Crystal record: TiPd2Zn (I4/mmm)

The starting structure is a calculated one from the Alexandria database (agm002358308).

We optimised the atoms and lattice with plane-wave r2SCAN in our DFT code, keeping the symmetry. For comparison we relaxed it with PBEsol (our DFT code).

Computing times, on virtual CPUs of a shared AMD EPYC server
Method | k-points | One run
r2SCAN (our DFT code) | 14×14×14 | 78 s on 1 CPU
PBEsol (our DFT code) | 14×14×14 | 43 s on 1 CPU
r2SCAN-L (VASP) | 14×14×14 | not given
revTPSS (VASP) | 14×14×14 | not given
HSE06 (our DFT code) | 11×11×11 | 38 s on 8 CPUs
RPA@r2SCAN (VASP) | n/a | not given
PBEsol+DMFT (w2dynamics) | 16×16×16 | not given
One run is the wall time to compute the 4-atom cell from scratch, at fixed geometry with those k-points, plus any analysis of its bands, orbitals and charges, which differs between methods. The RPA's time for a cell covers about twenty starts of its program, on the primitive cell and several k-meshes, which count as one run. DMFT's k-points and times are for primitive cells, which can have fewer atoms, and one run covers its bands and all the iterations of its loop.

The plasma energy is the unscreened one, from the bands' slopes on the Fermi surface, which was sampled on a fine grid of its own, and not on the k-mesh. It is not the plasmon's energy, which is shifted by transitions between bands. Among metals that have been measured, Drude fits to optical data mostly come within 10% of such values for simple and noble metals. They are up to about 40% lower for transition metals and their compounds, and lower still for strongly correlated ones. The mean over directions is a root mean square. The product ρλ of resistivity and mean free path follows from the Fermi surface alone, which was sampled on a fine grid of its own, and not on the k-mesh. It assumes one mean free path λ for all electrons, and gives neither ρ nor λ by itself. The smaller it is, the less resistivity a thin film's or wire's surfaces add. As a guide to real films it is rough: among metals that have been measured, fits to resistivity against thickness match it for some, and are larger for most, at times tenfold. The mean over directions is a harmonic one, and can be far from the value in any one direction: here the values in the basal plane and along c differ by a factor of up to 1.5.

The crystal is tetragonal, I4/mmm (No. 139), with a = 3.953 Å, c = 7.440 Å. Its sites are Ti 2a (0, 0, 0); Zn 2b (0, 0, 1/2); Pd 4d (0, 1/2, 1/4).

Formation energy (eV/atom): r2SCAN gives −0.641, PBEsol gives −0.639
Volume per atom (Å³): r2SCAN gives 14.53, PBEsol gives 14.25
Drude plasma energy (mean over directions), in eV: r2SCAN gives 1.97, PBEsol gives 1.82
Resistivity times mean free path, ρλ (mean over directions), in 10⁻¹⁶ Ω m²: r2SCAN gives 47.9, PBEsol gives 39.9

It has no band gap in r2SCAN, and the states at the Fermi level are mainly Ti d and Pd d. It has none in HSE06 either. Dynamical mean-field theory (PBEsol+DMFT in w2dynamics; U = 3.7 eV and J = 0.57 eV on Ti d) describes the paramagnet at 600 K. Such results depend on U and J. The paramagnet is a Fermi liquid. It has a mass enhancement of 1.2 and no large unscreened d moment.

At 0 K, r2SCAN finds no imaginary vibration in a supercell of 500 atoms. The RPA's numerical error is about 5 meV per atom in a crystal with a clear gap and 15 in one without, or at times three times that, so it doesn't resolve smaller differences. In RPA@r2SCAN (VASP), at the r2SCAN geometry, this crystal's formation energy from the elements is −0.659 eV/atom.